Tetragonal Zn2SnS4 from first principles

Zn2SnS4 was built from Zn2SnSe4 (P-42m) by replacing Se by S.

VASP relaxed the cell in HSE06, with PBE PAW potentials (S, Zn, Sn_d), a 450 eV cutoff, Gaussian smearing of 0.02 eV, 25% exact exchange screened at 0.2 1/Å, and energies, forces and stresses corrected to twice the k-points along each axis by r2SCAN's change. A copy was also relaxed with r2SCAN (VASP) and the machine-learned potential PET-MAD-S 1.6.

Computing times, on virtual CPUs of a shared Intel Xeon server
Method | k-points | One run
HSE06 (VASP) | 3×3×3 | 3.3 min on 2 CPUs
r2SCAN (VASP) | 5×5×5 | 3.2 min on 1 CPU
revTPSS (VASP) | 5×5×5 | 3.6 min on 1 CPU
HSEsol (VASP) | 3×3×3 | 62 s on 4 CPUs
HSE06+BSE (VASP) | 6×6×6 | 25 min on 16 CPUs
PET-MAD-S 1.6 | n/a | under 1 s on 1 CPU
One run is the wall time to compute the 7-atom cell from scratch, at fixed geometry with those k-points, plus any analysis of its bands, orbitals and charges, which differs between methods. Semilocal runs correct the energies, forces and stresses of HSE06 (VASP) for a coarse k-mesh, and a single run's time leaves them out. The time of a method with +BSE in its name includes its semilocal bands and screening, but not the run whose gap it borrows.

The formation energy's elemental references include the S8 molecule. Optical values are for the mean permittivity over polarisations, from direct transitions, broadened by 0.1 eV or more, and lack excitons, local fields and phonons. They have a k-mesh of their own (8×8×8), which can leave them a few per cent off. For HSE06 they come from its own bands, often on a coarser mesh. The onset of absorption is not the band gap. In tests on known crystals, it was typically 23% too low in PBEsol and 8% too low in r2SCAN, but 9% too high with the hybrid HSE06. In tests on transparent crystals, the index at 589 nm was typically 11% too high in PBEsol and 6% too high in r2SCAN, and 3 or 4% off with the hybrid HSE06. The HSE06 k-mesh is coarse, which can put its gap about 0.1 eV off.

Property | HSE06 | r2SCAN | PET-MAD-S 1.6
Band gap (eV) | 2.42 | 1.66 | n/a
Formation energy (eV/atom) | −0.678 | −0.731 | −0.761
Volume per atom (Å³) | 22.54 | 22.21 | 22.35
Onset of strong absorption (10 per μm), in eV | 3.73 | 3.00 | n/a
Reflectance at 589 nm (%) | 17.3 | 20.3 | n/a
Refractive index at 589 nm | 2.42 | 2.63 | n/a

In HSE06 the gap is direct; the valence edge is mainly S p; the conduction edge is mainly Sn s, S p and S s. SOGGA11 in the program VASP disagrees on the volume per atom, giving 25.18 Å³. Local-orbital PBEsol in the program SIESTA disagrees on the band gap, giving 0.96 eV.

At 0 K, PET-MAD-S 1.6 finds no imaginary vibration in a supercell of 56 atoms.

The crystal is tetragonal (P-42m). Its primitive cell in POSCAR format:
Zn2SnS4
1.0
5.4524 0 0
0 5.4524 0
0 0 5.3076
Zn S Sn
2 4 1
Direct
0 0.5 0
0.5 0 0
0.7625 0.2375 0.2552
0.2375 0.2375 0.7448
0.2375 0.7625 0.2552
0.7625 0.7625 0.7448
0.5 0.5 0.5